Relaxed structures: Li2TiGeO5

In Li2TiGeO5, one Ge atom in 4 was replaced by Al, Ga or Bi. All runs used one cell of 36 atoms, in which the atoms and the lattice relaxed.

Li2TiGeO5 (P4/nmm), relaxed in PBEsol (VASP):
{"group": "P4/nmm", "origin": 2, "cell": {"a": 6.609, "c": 4.419}, "sites": [["Ge", "2a", 0.25, 0.75, 0], ["Li", "4e", 0, 0, 0.5], ["O", "2c", 0.25, 0.25, 0.7225], ["O", "8i", 0.0359, 0.75, 0.7646], ["Ti", "2c", 0.25, 0.25, 0.1092]]}

Al substituting for Ge in Li2TiGeO5 (P4/nmm), 1 in 4, relaxed in PBEsol (VASP):
{"group": "I-42m", "cell": {"a": 9.328, "c": 8.901}, "sites": [["Al", "2b", 0, 0, 0.5], ["Ge", "2a", 0, 0, 0], ["Ge", "4c", 0, 0.5, 0], ["Li", "16j", 0.0204, 0.246, 0.2635], ["O", "8i", 0.1062, 0.1062, 0.6205], ["O", "8i", 0.1098, 0.1098, 0.1117], ["O", "8i", 0.2324, 0.2324, 0.3622], ["O", "16j", 0.1051, 0.3914, 0.6177], ["Ti", "8i", 0.2427, 0.2427, 0.5545]]}

Ga substituting for Ge in Li2TiGeO5 (P4/nmm), 1 in 4, relaxed in PBEsol (VASP):
{"group": "I-42m", "cell": {"a": 9.361, "c": 8.908}, "sites": [["Ga", "2b", 0, 0, 0.5], ["Ge", "2a", 0, 0, 0], ["Ge", "4c", 0, 0.5, 0], ["Li", "16j", 0.021, 0.2469, 0.2632], ["O", "8i", 0.1088, 0.1088, 0.6284], ["O", "8i", 0.11, 0.11, 0.1105], ["O", "8i", 0.2296, 0.2296, 0.3636], ["O", "16j", 0.1055, 0.392, 0.6173], ["Ti", "8i", 0.243, 0.243, 0.5553]]}

Bi substituting for Ge in Li2TiGeO5 (P4/nmm), 1 in 4, spin-polarized, relaxed in PBEsol (VASP):
{"group": "I-42m", "cell": {"a": 9.442, "c": 9.012}, "sites": [["Bi", "2b", 0, 0, 0.5], ["Ge", "2a", 0, 0, 0], ["Ge", "4c", 0, 0.5, 0], ["Li", "16j", 0.0205, 0.2551, 0.2584], ["O", "8i", 0.1107, 0.1107, 0.1059], ["O", "8i", 0.1181, 0.1181, 0.6577], ["O", "8i", 0.2134, 0.2134, 0.3749], ["O", "16j", 0.1047, 0.3926, 0.6162], ["Ti", "8i", 0.2464, 0.2464, 0.5599]]}
